Relaxed structures: RuIrSi4

Biaxial strain was applied to RuIrSi4 in the (110) plane. Positive strain is tensile. Indices refer to the conventional cell of the ordered crystal (P4/mmm). On the cubic axes of the simpler crystal in which Ir and Ru aren't told apart, (110) is of the type {100}. The atoms and the rest of the lattice relaxed, so that the only stress is the imposed one.

RuIrSi4 (P4/mmm), relaxed in PBE (VASP):
{"group": "P4/mmm", "cell": {"a": 3.899, "c": 6.085}, "sites": [["Ir", "1d", 0.5, 0.5, 0.5], ["Ru", "1a", 0, 0, 0], ["Si", "4i", 0, 0.5, 0.2476]]}

RuIrSi4 (P4/mmm), -1% biaxial strain in the (110) plane, relaxed in PBE (VASP):
{"group": "Cmmm", "cell": {"a": 5.459, "b": 5.617, "c": 6.024}, "sites": [["Ir", "2c", 0, 0.5, 0.5], ["Ru", "2a", 0, 0, 0], ["Si", "8m", 0.25, 0.25, 0.2472]]}

RuIrSi4 (P4/mmm), +1% biaxial strain in the (110) plane, relaxed in PBE (VASP):
{"group": "Cmmm", "cell": {"a": 5.42, "b": 5.569, "c": 6.146}, "sites": [["Ir", "2c", 0, 0.5, 0.5], ["Ru", "2a", 0, 0, 0], ["Si", "8m", 0.25, 0.25, 0.2478]]}

RuIrSi4 (P4/mmm), +2% biaxial strain in the (110) plane, relaxed in PBE (VASP):
{"group": "Cmmm", "cell": {"a": 5.338, "b": 5.624, "c": 6.207}, "sites": [["Ir", "2c", 0, 0.5, 0.5], ["Ru", "2a", 0, 0, 0], ["Si", "8m", 0.25, 0.25, 0.248]]}

RuIrSi4 (P4/mmm), +2% biaxial strain in the (110) plane, other dimensions held, relaxed in PBE (VASP):
{"group": "Cmmm", "cell": {"a": 5.514, "b": 5.624, "c": 6.207}, "sites": [["Ir", "2c", 0, 0.5, 0.5], ["Ru", "2a", 0, 0, 0], ["Si", "8m", 0.25, 0.25, 0.2484]]}
